Relaxed structures: Mg3ZnN

One point defect at a time was put into Mg3ZnN: N vacancy; N-on-Zn antisite; C interstitial. The perfect cell has 40 atoms. Its lattice was held, and the atoms relaxed.

A neutral N vacancy in Mg3ZnN (R-3m), 40-atom cell, relaxed in PBE (VASP):
{"group": "R-3m", "cell": {"a": 12.124, "c": 14.852}, "sites": [["Mg", "18h", 0.0837, 0.1674, 0.4163], ["Mg", "18h", 0.0852, 0.1704, 0.9148], ["Mg", "36i", 0.0003, 0.2501, 0.2501], ["N", "3b", 0, 0, 0.5], ["N", "9d", 0, 0.5, 0.5], ["N", "9e", 0, 0.5, 0], ["Zn", "6c", 0, 0, 0.2444], ["Zn", "18h", 0.0075, 0.5037, 0.7481]]}

A neutral N-on-Zn antisite in Mg3ZnN (R-3m), 40-atom cell, relaxed in PBE (VASP):
40
Lattice="8.5738 -0.0005 -0.0005 -0.0005 8.5738 0.0005 -0.0005 0.0005 8.5738" pbc="T T T"
Zn 4.281 0.003 0.072
Mg 2.213 2.221 0.061
Mg 6.349 2.221 0.06
Zn 4.281 4.29 0.085
Zn 8.568 4.289 0.072
Mg 2.213 6.358 0.061
Mg 6.349 6.357 0.061
N 2.116 2.124 2.182
N 6.446 2.124 2.182
Mg 4.281 2.163 2.205
Mg 2.154 4.29 2.206
Mg 6.407 4.289 2.205
Mg 4.281 6.416 2.206
N 2.115 6.455 2.182
N 6.446 6.455 2.182
Mg 2.189 0.003 2.272
Mg 6.373 0.003 2.272
Mg 8.568 2.198 2.272
Mg 8.568 6.381 2.272
Zn 8.567 0.003 4.249
Zn 4.28 4.29 4.316
Zn 4.281 0.003 4.353
Mg 2.191 2.201 4.358
Mg 6.37 2.2 4.358
Zn 8.567 4.29 4.353
Mg 2.191 6.379 4.358
Mg 6.37 6.379 4.358
N 8.568 0.003 6.21
Mg 2.037 0.003 6.485
Mg 6.525 0.003 6.485
Mg 8.568 2.045 6.485
N 2.16 2.17 6.513
Mg 4.281 2.15 6.494
N 6.401 2.169 6.513
Mg 2.141 4.29 6.494
Mg 6.42 4.29 6.494
N 2.16 6.41 6.513
Mg 4.28 6.429 6.494
N 6.401 6.41 6.513
Mg 8.567 6.534 6.485

A neutral C interstitial in Mg3ZnN (R-3m), 40-atom cell, relaxed in PBE (VASP):
{"group": "C2/m", "cell": {"a": 12.126, "b": 12.124, "c": 8.574, "beta": 90.01}, "sites": [["C", "2a", 0, 0, 0], ["Mg", "4i", 0.2473, 0.5, 0.7503], ["Mg", "4i", 0.2473, 0.5, 0.2497], ["Mg", "8j", 0, 0.2527, 0.7503], ["Mg", "8j", 0.1229, 0.1229, 0.5], ["Mg", "8j", 0.1248, 0.3752, 0], ["Mg", "8j", 0.1258, 0.1258, 0], ["Mg", "8j", 0.1264, 0.3736, 0.5], ["N", "4g", 0, 0.258, 0], ["N", "4h", 0, 0.2498, 0.5], ["N", "4i", 0.242, 0.5, 0], ["N", "4i", 0.2498, 0, 0.5], ["Zn", "4i", 0, 0.5, 0.2598], ["Zn", "4i", 0, 0, 0.7637], ["Zn", "8j", 0.25, 0.25, 0.7485]]}
